Relaxed structures: Al3V2As3

The amount of Mg in Al3V2As3 was varied, by putting it in place of one Al atom in cells of 32 and 16 atoms. In each cell the atoms and the lattice relaxed.

Al3V2As3 (R32), spin-polarized, relaxed in r2SCAN (VASP) (doubtful):
{"group": "R32", "cell": {"a": 6.945, "c": 9.165}, "sites": [["Al", "9d", 0, 0.2371, 0], ["As", "9e", 0, 0.7362, 0.5], ["V", "6c", 0, 0, 0.2731]]}

Mg substituting for Al in Al3V2As3 (R32), 8.33% Mg, spin-polarized, relaxed in PBEsol (VASP):
32
Lattice="6.7932 -3.9221 2.9631 6.893 4.0376 -3.0419 0.0501 7.9883 3.0419" pbc="T T T"
As 8.468 2.135 -1.554
As 4.341 3.568 -1.521
As 7.827 6.396 -1.499
V 6.749 4.014 -0.572
Mg 9.458 4.586 -0.039
Al 5.114 6.058 0.008
Al 9.499 7.507 -0.008
Al 6.143 10.63 0.001
Al 6.037 1.45 0.093
V 10.316 1.955 0.493
V 3.459 2.078 0.504
V 6.885 8.063 0.519
As 8.438 -1.855 1.444
As 11.841 4.079 1.42
As 4.31 -0.404 1.465
As 7.83 2.504 1.475
As 5.059 4.055 1.492
As 0.896 5.502 1.521
As 7.76 5.622 1.498
As 4.439 8.471 1.519
V 6.862 0.059 2.444
V 3.465 5.996 2.452
V 10.334 6.125 2.459
Al 1.753 8.001 2.92
Al 8.502 8.044 2.87
Al 6.011 -2.477 2.955
Al 9.456 0.7 2.962
Al 5.074 2.045 2.971
Al 6.054 6.592 3.003
Al 9.424 3.571 3.085
V 6.832 4.052 3.553
As 4.354 4.462 4.513

Mg substituting for Al in Al3V2As3 (R32), 16.7% Mg, spin-polarized, relaxed in PBEsol (VASP):
16
Lattice="3.3728 -5.9874 -0.0654 6.8716 0.0728 -0.0654 -3.5128 -2.012 6.0363" pbc="T T T"
Al 6.077 -1.304 -0.065
Al 2.513 -4.501 0.083
V 6.784 -3.88 0.418
As 7.664 -6.432 1.389
As 4.347 -3.573 1.468
As 1.589 -1.906 1.472
V 3.231 -5.982 2.393
Mg 5.942 -5.416 2.92
Al 1.556 -3.958 2.909
Al -0.847 -2.571 3.062
V 3.434 -2.059 3.513
As 1.464 -5.949 4.438
As 4.201 -4.433 4.451
As 0.913 -1.516 4.499
V -0.021 -3.992 5.488
Al -1.796 -2.013 5.888

Mg substituting for Al in Al3V2As3 (R32), 16.7% Mg, spin-polarized, relaxed in r2SCAN (VASP) (doubtful):
16
Lattice="3.3871 -6.0465 -0.0209 6.93 0.0899 -0.0209 -3.5072 -2.0661 6.1297" pbc="T T T"
Al 6.098 -1.351 -0.021
Al 2.581 -4.601 0.134
V 6.874 -3.967 0.448
As 7.734 -6.49 1.486
As 4.421 -3.583 1.532
As 1.587 -1.883 1.516
V 3.268 -6.067 2.467
Al 1.576 -4.006 2.918
Mg 6.009 -5.458 3.033
Al -0.835 -2.614 3.191
V 3.464 -2.09 3.621
As 1.496 -5.986 4.555
As 4.253 -4.48 4.581
As 0.999 -1.543 4.593
V -0.063 -4.054 5.639
Al -1.852 -2.042 5.975
